Relaxed structures: RbLiRhF6

Films of RbLiRhF6 with (11-20) faces were cut to different thicknesses. Each has the bulk's composition, and bare surfaces. The in-plane lattice was held at the bulk's, and all atoms relaxed.

RbLiRhF6 (P312), spin-polarized, relaxed in r2SCAN+rVV10:
{"group": "P312", "cell": {"a": 5.161, "c": 6.183}, "sites": [["F", "6l", 0.3691, 0.017, 0.6743], ["Li", "1d", "1/3", "2/3", 0.5], ["Rb", "1a", 0, 0, 0], ["Rh", "1f", "2/3", "1/3", 0.5]]}

The (11-20) surface of RbLiRhF6 (P312), 5.3 Å film, spin-polarized, relaxed in r2SCAN:
18
Lattice="6.2157 0 0 0 9.0271 0 0 0 17.7087" pbc="T T F"
F 4.518 6.05 6.389
F 5.207 8.598 6.62
Rh 3.707 7.588 7.068
F 2.177 6.552 7.508
F 2.854 0.167 7.716
F 5.237 2.337 7.789
Li 3.658 1.835 8.178
Rb 5.985 4.785 8.523
F 4.241 7.226 8.838
F 1.974 2.713 8.871
Rb 0.231 0.271 9.186
Li 2.558 6.348 9.53
F 0.979 6.85 9.92
F 3.362 4.68 9.993
F 4.039 2.038 10.201
Rh 2.509 3.074 10.64
F 1.008 4.084 11.088
F 1.698 1.536 11.32

The (11-20) surface of RbLiRhF6 (P312), 5.3 Å film, spin-polarized, relaxed in PBEsol:
18
Lattice="6.1184 0 0 0 9.0989 0 0 0 17.7087" pbc="T T F"
F 4.544 6.168 6.348
F 5.131 8.741 6.617
Rh 3.679 7.663 7.062
F 2.188 6.561 7.476
F 2.775 0.135 7.728
F 5.166 2.332 7.846
Li 3.581 1.805 8.21
Rb 5.88 4.801 8.479
F 4.195 7.288 8.833
F 1.923 2.738 8.876
Rb 0.239 0.252 9.23
Li 2.537 6.355 9.498
F 0.952 6.882 9.862
F 3.343 4.684 9.981
F 3.931 2.012 10.232
Rh 2.44 3.114 10.647
F 0.987 4.192 11.092
F 1.575 1.619 11.36

The (11-20) surface of RbLiRhF6 (P312), 5.3 Å film, spin-polarized, relaxed in r2SCAN+rVV10:
18
Lattice="6.1834 0 0 0 8.9385 0 0 0 17.7087" pbc="T T F"
F 4.455 5.941 6.439
F 5.17 8.488 6.619
Rh 3.664 7.499 7.092
F 2.126 6.488 7.564
F 2.824 0.182 7.712
F 5.228 2.329 7.734
Li 3.646 1.844 8.126
Rb 5.96 4.749 8.555
F 1.973 2.705 8.846
F 4.21 7.174 8.863
Rb 0.224 0.279 9.154
Li 2.538 6.314 9.583
F 3.359 4.651 9.997
F 0.955 6.798 9.975
F 4.057 2.018 10.145
Rh 2.52 3.03 10.617
F 1.014 4.018 11.09
F 1.728 1.471 11.269

The (11-20) surface of RbLiRhF6 (P312), 7.9 Å film, spin-polarized, relaxed in r2SCAN:
27
Lattice="6.2157 0 0 0 9.0271 0 0 0 20.3355" pbc="T T F"
F 4.193 2.736 6.521
F 4.218 6.221 6.841
F 4.329 8.908 6.915
Rb 6.102 4.226 7.364
Li 3.434 1.624 7.581
Rh 3.19 7.581 7.607
F 2.113 0.017 8.205
F 1.962 6.327 8.364
F 2.12 2.983 8.546
F 4.14 7.388 9.217
F 4.244 1.708 9.358
F 4.228 4.47 9.504
Rb 0 0.01 10.168
Rh 3.108 3.044 10.168
Li 3.108 5.919 10.168
F 1.988 4.47 10.831
F 1.972 1.708 10.977
F 2.076 7.388 11.119
F 4.096 2.983 11.79
F 4.254 6.327 11.972
F 4.103 0.017 12.131
Rh 3.026 7.581 12.728
Li 2.782 1.624 12.755
Rb 0.114 4.226 12.971
F 1.886 8.908 13.42
F 1.998 6.221 13.495
F 2.022 2.736 13.814

The (11-20) surface of RbLiRhF6 (P312), 7.9 Å film, spin-polarized, relaxed in PBEsol:
27
Lattice="6.1184 0 0 0 9.0989 0 0 0 20.3355" pbc="T T F"
F 4.092 2.788 6.541
F 4.157 6.279 6.798
F 4.266 8.977 6.876
Rb 5.995 4.292 7.312
Li 3.415 1.578 7.557
Rh 3.139 7.639 7.589
F 2.067 0.01 8.193
F 1.92 6.38 8.357
F 2.084 3.015 8.555
F 4.101 7.424 9.189
F 4.192 1.741 9.364
F 4.171 4.492 9.499
Rh 3.059 3.076 10.168
Li 3.059 5.984 10.168
Rb 0 9.093 10.168
F 1.947 4.492 10.837
F 1.927 1.741 10.971
F 2.017 7.424 11.147
F 4.035 3.015 11.781
F 4.199 6.38 11.979
F 4.051 0.01 12.142
Rh 2.979 7.639 12.746
Li 2.703 1.578 12.779
Rb 0.123 4.292 13.023
F 1.961 6.279 13.537
F 1.853 8.977 13.459
F 2.026 2.788 13.794

The (11-20) surface of RbLiRhF6 (P312), 7.9 Å film, spin-polarized, relaxed in r2SCAN+rVV10:
27
Lattice="6.1834 0 0 0 8.9385 0 0 0 20.3355" pbc="T T F"
F 4.158 2.743 6.544
F 4.182 6.139 6.864
F 4.31 8.825 6.935
Rb 6.085 4.198 7.404
Li 3.411 1.612 7.588
Rh 3.164 7.505 7.628
F 2.095 0.035 8.225
F 1.933 6.26 8.394
F 2.114 2.946 8.542
F 4.122 7.309 9.231
F 4.232 1.676 9.36
F 4.217 4.427 9.509
Rh 3.092 3.005 10.168
Li 3.092 5.861 10.168
Rb 0 8.924 10.168
F 1.967 4.427 10.826
F 1.952 1.676 10.976
F 2.062 7.309 11.105
F 4.07 2.946 11.793
F 4.251 6.26 11.941
F 4.088 0.035 12.111
Li 2.773 1.612 12.748
Rh 3.019 7.505 12.707
Rb 0.098 4.198 12.932
F 1.874 8.825 13.401
F 2.001 6.139 13.471
F 2.025 2.743 13.791

The (11-20) surface of RbLiRhF6 (P312), 10.5 Å film, spin-polarized, relaxed in r2SCAN:
36
Lattice="6.2157 0 0 0 9.0271 0 0 0 22.9624" pbc="T T F"
F 4.013 2.795 6.593
F 4.257 6.212 6.835
F 4.374 8.901 6.936
Rb 6.053 4.164 7.347
Li 3.399 1.595 7.648
Rh 3.211 7.568 7.581
F 2.122 0.009 8.147
F 1.95 6.327 8.302
F 1.945 2.854 8.699
F 4.118 7.37 9.211
F 4.204 1.693 9.392
F 4.092 4.443 9.463
Rb 0.042 0.046 10.083
Rh 3.058 3.042 10.215
Li 2.96 5.987 10.21
F 1.926 4.49 10.889
F 2.045 1.711 11.145
F 2.066 7.523 11.172
F 4.15 3.01 11.79
F 4.171 6.225 11.817
F 4.289 9.004 12.073
Rh 3.158 7.556 12.748
Li 3.256 1.473 12.753
Rb 6.174 4.56 12.879
F 2.124 8.957 13.499
F 2.012 6.206 13.571
F 2.097 2.856 13.752
F 4.27 7.368 14.264
F 4.265 1.813 14.66
F 4.094 4.523 14.815
Li 2.817 6.109 15.314
Rh 3.005 3.055 15.381
Rb 0.163 8.677 15.615
F 1.841 4.387 16.026
F 1.958 1.699 16.127
F 2.203 7.309 16.37

The (11-20) surface of RbLiRhF6 (P312), 10.5 Å film, spin-polarized, relaxed in PBEsol:
36
Lattice="6.1184 0 0 0 9.0989 0 0 0 22.9624" pbc="T T F"
F 3.971 2.818 6.605
F 4.199 6.285 6.774
F 4.298 8.987 6.872
Rb 5.961 4.252 7.305
Rh 3.162 7.64 7.548
Li 3.341 1.575 7.611
F 2.07 0.009 8.128
F 1.926 6.379 8.292
F 1.92 2.909 8.683
F 4.093 7.421 9.162
F 4.113 1.7 9.411
F 4.058 4.441 9.456
Rb 0.052 0.035 10.067
Rh 3.007 3.053 10.226
Li 2.952 6.026 10.152
F 1.914 4.503 10.895
F 1.964 1.744 11.158
F 2.026 7.563 11.162
F 4.092 3.014 11.801
F 4.155 6.293 11.805
F 4.204 9.052 12.067
Rh 3.112 7.603 12.737
Li 3.166 1.476 12.81
Rb 6.066 4.585 12.896
F 2.06 8.991 13.506
F 2.005 6.249 13.551
F 2.025 2.871 13.8
F 4.198 7.459 14.279
F 4.192 1.83 14.67
F 4.048 4.558 14.834
Rh 2.957 3.091 15.415
Li 2.777 6.124 15.351
Rb 0.157 8.801 15.658
F 1.82 4.438 16.09
F 1.919 1.736 16.189
F 2.147 7.367 16.357

The (11-20) surface of RbLiRhF6 (P312), 10.5 Å film, spin-polarized, relaxed in r2SCAN+rVV10:
36
Lattice="6.1834 0 0 0 8.9385 0 0 0 22.9624" pbc="T T F"
F 3.935 2.817 6.616
F 4.238 6.134 6.894
F 4.355 8.823 6.974
Rb 6.02 4.107 7.397
Rh 3.187 7.494 7.619
Li 3.356 1.588 7.658
F 2.095 0.028 8.164
F 1.921 6.261 8.345
F 1.913 2.811 8.723
F 4.086 7.309 9.252
F 4.192 1.674 9.384
F 4.055 4.413 9.466
Rb 0.045 0.043 10.079
Rh 3.04 3.005 10.224
Li 2.922 5.925 10.214
F 1.899 4.437 10.91
F 2.046 1.664 11.156
F 2.035 7.443 11.177
F 4.149 2.974 11.786
F 4.137 6.133 11.806
F 4.284 8.906 12.052
Li 3.262 1.456 12.748
Rh 3.143 7.474 12.738
Rb 6.138 4.513 12.884
F 2.129 8.883 13.497
F 1.992 6.143 13.578
F 2.098 2.84 13.71
F 4.271 7.28 14.24
F 4.262 1.792 14.617
F 4.088 4.498 14.798
Rh 2.996 3.025 15.344
Li 2.827 6.058 15.305
Rb 0.163 8.576 15.566
F 1.828 4.354 15.989
F 1.945 1.664 16.068
F 2.248 7.286 16.347
